Relaxed structures: In3SnBi

In In3SnBi, every Sn atom was replaced by Ge, Cd or Pb. Each began in the structure of In3SnBi, and the atoms and the lattice relaxed within its symmetry.

In3SnBi (P21/m), relaxed in r2SCAN (our DFT code):
{"group": "P2_1/m", "cell": {"a": 4.844, "b": 5.081, "c": 11.902, "beta": 100.32}, "sites": [["Bi", "2e", 0.4379, 0.75, 0.8606], ["In", "2e", 0.0813, 0.75, 0.0899], ["In", "2e", 0.1389, 0.25, 0.3161], ["In", "2e", 0.325, 0.25, 0.6961], ["Sn", "2e", 0.2546, 0.75, 0.4654]]}

In3SnBi (P21/m), relaxed in HSE06 (our DFT code):
{"group": "P2_1/m", "cell": {"a": 4.89, "b": 5.015, "c": 11.859, "beta": 101.39}, "sites": [["Bi", "2e", 0.4303, 0.75, 0.8646], ["In", "2e", 0.0513, 0.75, 0.0955], ["In", "2e", 0.1547, 0.25, 0.3121], ["In", "2e", 0.3448, 0.25, 0.6926], ["Sn", "2e", 0.2356, 0.75, 0.4723]]}

In3GeBi (P21/m), relaxed in r2SCAN (our DFT code):
{"group": "P2_1/m", "cell": {"a": 4.594, "b": 5.068, "c": 11.652, "beta": 98.6}, "sites": [["Bi", "2e", 0.4365, 0.75, 0.1299], ["Ge", "2e", 0.3431, 0.25, 0.4696], ["In", "2e", 0.0314, 0.25, 0.0959], ["In", "2e", 0.1218, 0.75, 0.3545], ["In", "2e", 0.2818, 0.75, 0.6953]]}

In3GeBi (P21/m), relaxed in HSE06 (our DFT code):
{"group": "P2_1/m", "cell": {"a": 4.608, "b": 5.03, "c": 11.628, "beta": 99.08}, "sites": [["Bi", "2e", 0.4495, 0.75, 0.1225], ["Ge", "2e", 0.335, 0.25, 0.4789], ["In", "2e", 0.0329, 0.25, 0.1024], ["In", "2e", 0.1325, 0.75, 0.3426], ["In", "2e", 0.2908, 0.75, 0.6879]]}

In3CdBi (P21/m), relaxed in HSE06 (our DFT code):
{"group": "P2_1/m", "cell": {"a": 4.749, "b": 5.072, "c": 11.523, "beta": 101.38}, "sites": [["Bi", "2e", 0.4382, 0.75, 0.8926], ["Cd", "2e", 0.2468, 0.75, 0.4967], ["In", "2e", 0.0544, 0.75, 0.1065], ["In", "2e", 0.1612, 0.25, 0.3127], ["In", "2e", 0.3428, 0.25, 0.6869]]}

In3PbBi (P21/m), relaxed in r2SCAN (our DFT code):
{"group": "P2_1/m", "cell": {"a": 4.886, "b": 5.054, "c": 12.206, "beta": 100.88}, "sites": [["Bi", "2e", 0.436, 0.75, 0.8671], ["In", "2e", 0.0584, 0.75, 0.0909], ["In", "2e", 0.1452, 0.25, 0.3031], ["In", "2e", 0.3453, 0.25, 0.7035], ["Pb", "2e", 0.2341, 0.75, 0.465]]}

In3PbBi (P21/m), relaxed in MS0 (VASP):
{"group": "P2_1/m", "cell": {"a": 4.778, "b": 4.953, "c": 12.085, "beta": 98.9}, "sites": [["Bi", "2e", 0.469, 0.75, 0.8798], ["In", "2e", 0.0531, 0.75, 0.09], ["In", "2e", 0.1242, 0.25, 0.3014], ["In", "2e", 0.3307, 0.25, 0.7067], ["Pb", "2e", 0.2537, 0.75, 0.4752]]}

In3PbBi (P21/m), relaxed in mBEEF (VASP):
{"group": "P2_1/m", "cell": {"a": 4.801, "b": 4.976, "c": 12.169, "beta": 98.84}, "sites": [["Bi", "2e", 0.4681, 0.75, 0.8768], ["In", "2e", 0.0549, 0.75, 0.0894], ["In", "2e", 0.122, 0.25, 0.3009], ["In", "2e", 0.3297, 0.25, 0.7071], ["Pb", "2e", 0.251, 0.75, 0.4704]]}

In3PbBi (P21/m), relaxed in HSE06 (our DFT code):
{"group": "P2_1/m", "cell": {"a": 4.938, "b": 5.035, "c": 12.002, "beta": 101.22}, "sites": [["Bi", "2e", 0.432, 0.75, 0.8711], ["In", "2e", 0.0547, 0.75, 0.0945], ["In", "2e", 0.151, 0.25, 0.3025], ["In", "2e", 0.3475, 0.25, 0.7014], ["Pb", "2e", 0.2362, 0.75, 0.4733]]}

In3GeBi (P21/m), held on the lattice of In3SnBi, relaxed in PBEsol (our DFT code):
{"group": "P2_1/m", "cell": {"a": 4.844, "b": 4.88, "c": 11.712, "beta": 101.17}, "sites": [["Bi", "2e", 0.4177, 0.75, 0.8576], ["Ge", "2e", 0.2272, 0.75, 0.4704], ["In", "2e", 0.0611, 0.75, 0.1029], ["In", "2e", 0.1664, 0.25, 0.3319], ["In", "2e", 0.3377, 0.25, 0.6721]]}
